Relaxed structures: W2Ni3Si

The amount of Nb in W2Ni3Si was varied, by putting it in place of one W atom in cells of 36 and 12 atoms. In each cell the atoms and the lattice relaxed.

W2Ni3Si (P63/mmc), relaxed in PBEsol (VASP):
{"group": "P6_3/mmc", "cell": {"a": 4.692, "c": 7.461}, "sites": [["Ni", "6h", 0.1695, 0.339, 0.25], ["Si", "2a", 0, 0, 0], ["W", "4f", "1/3", "2/3", 0.5643]]}

W2Ni3Si (P63/mmc), relaxed in LAK (VASP):
{"group": "P6_3/mmc", "cell": {"a": 4.746, "c": 7.564}, "sites": [["Ni", "6h", 0.1689, 0.3377, 0.25], ["Si", "2a", 0, 0, 0], ["W", "4f", "1/3", "2/3", 0.5644]]}

Nb substituting for W in W2Ni3Si (P63/mmc), 8.33% Nb, relaxed in PBE (our DFT code):
{"group": "P31m", "cell": {"a": 8.244, "c": 7.56}, "sites": [["Nb", "1a", 0, 0, 0.4347], ["Ni", "3c", 0, 0.4974, 0.2492], ["Ni", "3c", 0, 0.8352, 0.7485], ["Ni", "6d", 0.1642, 0.334, 0.2502], ["Ni", "6d", 0.1695, 0.667, 0.7512], ["Si", "3c", 0, 0.6657, 0.5], ["Si", "3c", 0, 0.6671, 0.0005], ["W", "1a", 0, 0, 0.0559], ["W", "2b", "1/3", "2/3", 0.0643], ["W", "2b", "1/3", "2/3", 0.436], ["W", "3c", 0, 0.3328, 0.9363], ["W", "3c", 0, 0.3386, 0.5658]]}

Nb substituting for W in W2Ni3Si (P63/mmc), 25% Nb, relaxed in PBE (our DFT code):
12
Lattice="4.775 0 0 -2.3875 4.1353 0 0 0 7.5943" pbc="T T T"
Si 0 0 0.013
W 2.387 1.378 0.42
Ni 0 1.403 1.896
Ni -1.172 3.434 1.896
Ni 1.172 3.434 1.896
Nb 2.387 1.378 3.301
Si 0 0 3.796
W 0 2.757 4.332
Ni 1.208 0.697 5.699
Ni 3.567 0.697 5.699
Ni 2.387 2.741 5.699
W 0 2.757 7.122

Nb substituting for W in W2Ni3Si (P63/mmc), 25% Nb, relaxed in PBEsol (VASP):
12
Lattice="4.7191 0 0 -2.3595 4.0868 0 0 0 7.5133" pbc="T T T"
Si 0 0 0.013
W 2.36 1.362 0.414
Ni 0 1.389 1.872
Ni -1.157 3.392 1.872
Ni 1.157 3.392 1.872
Nb 2.36 1.362 3.265
Si 0 0 3.756
W 0 2.725 4.291
Ni 1.195 0.69 5.641
Ni 3.524 0.69 5.641
Ni 2.36 2.707 5.641
W 0 2.725 7.044

Nb substituting for W in W2Ni3Si (P63/mmc), 25% Nb, relaxed in LAK (VASP):
12
Lattice="4.779 0 0 -2.3895 4.1387 0 0 0 7.6388" pbc="T T T"
Si 0 0 0.014
W 2.389 1.38 0.412
Ni 0 1.402 1.895
Ni -1.176 3.438 1.895
Ni 1.176 3.438 1.895
Nb 2.389 1.38 3.319
Si 0 0 3.821
W 0 2.759 4.374
Ni 1.205 0.696 5.744
Ni 3.574 0.696 5.744
Ni 2.389 2.748 5.744
W 0 2.759 7.157
